MgNi5Sn (P4/mmm)

This crystal was modelled from MgPt5Sn (P4/mmm) by replacing Pt by Ni.

The geometry is from r2SCAN (VASP, 500 eV cutoff) under symmetry constraints. Values from the hybrid HSE06 (our DFT code), PBEsol (VASP) and the machine-learned potential PET-OMat-S follow a separate relaxation.

Computing times, on virtual CPUs of a shared AMD EPYC server
Method | k-points | One run
r2SCAN (VASP) | 9×9×5 | not given
PBEsol (VASP) | 9×9×5 | not given
HSE06 (our DFT code) | 7×7×4 | 91 s on 2 CPUs
PET-OMat-S | n/a | under 1 s on 1 CPU
One run is the wall time to compute the 7-atom cell from scratch, at fixed geometry with those k-points, plus any analysis of its bands, orbitals and charges, which differs between methods.

The properties listed below are for a state with no moment on Ni. Optical values are for the mean permittivity over polarisations, from direct transitions, broadened by 0.1 eV or more, and lack excitons, local fields and phonons. They have a k-mesh of their own (16×16×10), which can leave them a few per cent off. Free electrons have Gaussian fillings of 0.2 eV here, and an assumed damping of 0.1 eV. In tests on known metals, the reflectance of orange or red light was typically 5 points off, but up to 30 in coloured ones such as copper and gold. In tests on known crystals, the index and extinction at 193 nm were typically 0.1 off, and at times 0.6. HSE06 tends to make a metal's bands too wide and its moments too large, so a GGA is often nearer to measurement. The density of states is a broadened average over interpolated bands, and can be 20% or more from the value at the Fermi level itself.

The crystal is tetragonal (P4/mmm). Its primitive cell in fractional coordinates:
a, b, c = 3.536, 3.536, 7.461 Å; α, β, γ = 90°, 90°, 90°
Mg 0 0 0
Sn 0.5 0.5 0.5
Ni 0.5 0.5 0
Ni 0 0.5 0.2462
Ni 0 0.5 0.7538
Ni 0.5 0 0.2462
Ni 0.5 0 0.7538

At 0 K, PBEsol in our DFT code finds no imaginary vibration at the zone centre.

Property | r2SCAN | HSE06 | PBEsol | PET-OMat-S
Formation energy (eV/atom) | 0.018 | 0.013 | −0.025 | −0.029
Volume per atom (Å³) | 13.33 | 13.31 | 13.20 | 13.69
Reflectance at 589 nm (%) | 66.5 | n/a | 65.0 | n/a
Refractive index at 589 nm | 2.08 | n/a | 2.08 | n/a
Extinction coefficient at 193 nm | 1.89 | n/a | 1.84 | n/a
Bulk modulus (GPa) | n/a | n/a | n/a | 130
Density of states at E_F (states/eV per atom) | 1.05 | 0.56 | 1.22 | n/a
Shear modulus (GPa) | n/a | n/a | n/a | 44

It has no band gap in r2SCAN, and the states at the Fermi level are mainly Ni d. It has none in HSE06 either.